YLuSc2Ta4O16 (C2)

YLuSc2Ta4O16 was built from LuScTa2O8 (C2; itself made from LuTaO4 by substitution) by replacing 50% of the Lu by Y in an ordered pattern.

Structure relaxed by r2SCAN in the program VASP. Also run on that structure: the hybrid HSE06 (VASP). Relaxed separately: PBEsol (VASP).

Computing times, on virtual CPUs of a shared Intel Xeon server
Method | k-points | One run
r2SCAN (VASP) | 4×4×3 | not given
r2SCAN (GPAW) | 4×4×3 | 81 min on 8 CPUs
PBEsol (VASP) | 4×4×3 | not given
rSCAN (VASP) | 4×4×3 | not given
HSE06 (VASP) | 2×2×2 | not given
One run is the wall time to compute the 24-atom cell from scratch, at fixed geometry with those k-points, plus any analysis of its bands, orbitals and charges, which differs between methods.

Monoclinic, C2 (No. 5), with a = 7.541 Å, b = 10.753 Å, c = 6.864 Å, β = 92.2°
O 4c (0.011, 0.2167, 0.256), 4c (0.490, 0.2164, 0.240), 4c (0.264, 0.7811, 0.011), 4c (0.266, 0.2794, 0.510), 4c (0.288, 0.0403, 0.462), 4c (0.208, 0.0401, 0.038), 4c (0.453, 0.4636, 0.293), 4c (0.047, 0.4654, 0.204)
Sc 4c (0.250, 0.6157, 0.249)
Y 2b (0, 0.3814, 1/2)
Lu 2a (0, 0.8813, 0)
Ta 4c (0.251, 0.1469, 0.249), 2b (0, 0.8534, 1/2), 2a (0, 0.3527, 0)

At 0 K, the machine-learned potential MACE-MPA-0 finds no imaginary vibration at the zone centre.

Band gap (eV): r2SCAN gives 4.30, HSE06 gives 5.45, PBEsol gives 3.74
Formation energy (eV/atom): r2SCAN gives −3.507, PBEsol gives −3.282
Volume per atom (Å³): r2SCAN gives 11.59, PBEsol gives 11.42
Harmonic-mean electron mass (m_e): r2SCAN gives 1.499, PBEsol gives 1.406
Harmonic-mean hole mass (m_e): r2SCAN gives 2.09, PBEsol gives 2.07

In r2SCAN the gap is indirect; the valence edge is mainly O p; the conduction edge is mainly Ta d and Sc d.